Relaxed structures: TiPtSe3Te

One point defect at a time was put into TiPtSe3Te: Se vacancy (site 1 of 3); Se-on-Te antisite; H interstitial. The perfect cell has 24 atoms. Its lattice was held, and the atoms relaxed.

TiPtSe3Te (P3m1), relaxed in rVV10:
{"group": "P3m1", "cell": {"a": 3.798, "c": 11.441}, "sites": [["Pt", "1a", 0, 0, 0.9902], ["Se", "1b", "1/3", "2/3", 0.3775], ["Se", "1b", "1/3", "2/3", 0.8701], ["Se", "1c", "2/3", "1/3", 0.6334], ["Te", "1c", "2/3", "1/3", 0.1229], ["Ti", "1a", 0, 0, 0.506]]}

A neutral Se vacancy (site 1 of 3) in TiPtSe3Te (P3m1), 24-atom cell, relaxed in r2SCAN+D3(BJ):
{"group": "P3m1", "cell": {"a": 7.453, "c": 11.459}, "sites": [["Pt", "1c", "2/3", "1/3", 0.0184], ["Pt", "3d", 0.1662, 0.3325, 0.0093], ["Se", "1b", "1/3", "2/3", 0.1262], ["Se", "1b", "1/3", "2/3", 0.6507], ["Se", "3d", 0.0051, 0.5025, 0.3654], ["Se", "3d", 0.3197, 0.1598, 0.601], ["Se", "3d", 0.3254, 0.1627, 0.1302], ["Te", "1a", 0, 0, 0.8788], ["Te", "3d", 0.5037, 0.0074, 0.8835], ["Ti", "1c", "2/3", "1/3", 0.4873], ["Ti", "3d", 0.193, 0.386, 0.5014]]}

A neutral Se vacancy (site 1 of 3) in TiPtSe3Te (P3m1), 24-atom cell, relaxed in rVV10:
{"group": "P3m1", "cell": {"a": 7.596, "c": 11.441}, "sites": [["Pt", "1c", "2/3", "1/3", 0.0198], ["Pt", "3d", 0.1662, 0.3323, 0.0098], ["Se", "1b", "1/3", "2/3", 0.1291], ["Se", "1b", "1/3", "2/3", 0.6505], ["Se", "3d", 0.0049, 0.5025, 0.3633], ["Se", "3d", 0.3192, 0.1596, 0.6017], ["Se", "3d", 0.3245, 0.1623, 0.1338], ["Te", "1a", 0, 0, 0.8755], ["Te", "3d", 0.5039, 0.0079, 0.8811], ["Ti", "1c", "2/3", "1/3", 0.4874], ["Ti", "3d", 0.1927, 0.3853, 0.5007]]}

A neutral Se-on-Te antisite in TiPtSe3Te (P3m1), 24-atom cell, relaxed in r2SCAN+D3(BJ):
{"group": "P3m1", "cell": {"a": 7.453, "c": 11.459}, "sites": [["Pt", "1a", 0, 0, 0.0081], ["Pt", "3d", 0.004, 0.502, 0.0074], ["Se", "1b", "1/3", "2/3", 0.369], ["Se", "1b", "1/3", "2/3", 0.8948], ["Se", "1c", "2/3", "1/3", 0.1176], ["Se", "1c", "2/3", "1/3", 0.6211], ["Se", "3d", 0.1662, 0.3324, 0.1262], ["Se", "3d", 0.167, 0.3341, 0.6219], ["Se", "3d", 0.333, 0.1665, 0.3695], ["Te", "3d", 0.3327, 0.1664, 0.8782], ["Ti", "1a", 0, 0, 0.4955], ["Ti", "3d", 0.0003, 0.5002, 0.4948]]}

A neutral Se-on-Te antisite in TiPtSe3Te (P3m1), 24-atom cell, relaxed in rVV10:
{"group": "P3m1", "cell": {"a": 7.596, "c": 11.441}, "sites": [["Pt", "1c", "2/3", "1/3", 0.0082], ["Pt", "3d", 0.1647, 0.3294, 0.0075], ["Se", "1a", 0, 0, 0.3671], ["Se", "1a", 0, 0, 0.8918], ["Se", "1b", "1/3", "2/3", 0.1208], ["Se", "1b", "1/3", "2/3", 0.6229], ["Se", "3d", 0.3325, 0.1662, 0.6238], ["Se", "3d", 0.3343, 0.1671, 0.1291], ["Se", "3d", 0.5001, 0.0003, 0.3676], ["Te", "3d", 0.5003, 0.0006, 0.8749], ["Ti", "1c", "2/3", "1/3", 0.4956], ["Ti", "3d", 0.1664, 0.3329, 0.4949]]}

A neutral H interstitial in TiPtSe3Te (P3m1), 24-atom cell, relaxed in r2SCAN+D3(BJ):
{"group": "P3m1", "cell": {"a": 7.453, "c": 11.459}, "sites": [["H", "1a", 0, 0, 0.7277], ["Pt", "1b", "1/3", "2/3", 0.0097], ["Pt", "3d", 0.3337, 0.1668, 0.0103], ["Se", "1a", 0, 0, 0.1275], ["Se", "1a", 0, 0, 0.5984], ["Se", "1c", "2/3", "1/3", 0.3511], ["Se", "3d", 0.0001, 0.5001, 0.6143], ["Se", "3d", 0.0008, 0.5004, 0.1267], ["Se", "3d", 0.1652, 0.3303, 0.3642], ["Te", "1c", "2/3", "1/3", 0.8799], ["Te", "3d", 0.1664, 0.3328, 0.8813], ["Ti", "1b", "1/3", "2/3", 0.4803], ["Ti", "3d", 0.3578, 0.1789, 0.486]]}

A neutral H interstitial in TiPtSe3Te (P3m1), 24-atom cell, relaxed in rVV10:
{"group": "P3m1", "cell": {"a": 7.596, "c": 11.441}, "sites": [["H", "1a", 0, 0, 0.7291], ["Pt", "1b", "1/3", "2/3", 0.0098], ["Pt", "3d", 0.3338, 0.1669, 0.0101], ["Se", "1a", 0, 0, 0.1301], ["Se", "1a", 0, 0, 0.5972], ["Se", "1c", "2/3", "1/3", 0.3488], ["Se", "3d", 0.0006, 0.5003, 0.6166], ["Se", "3d", 0.0009, 0.5004, 0.1292], ["Se", "3d", 0.1653, 0.3306, 0.3629], ["Te", "1c", "2/3", "1/3", 0.8764], ["Te", "3d", 0.1666, 0.3332, 0.878], ["Ti", "1b", "1/3", "2/3", 0.479], ["Ti", "3d", 0.3617, 0.1808, 0.4872]]}
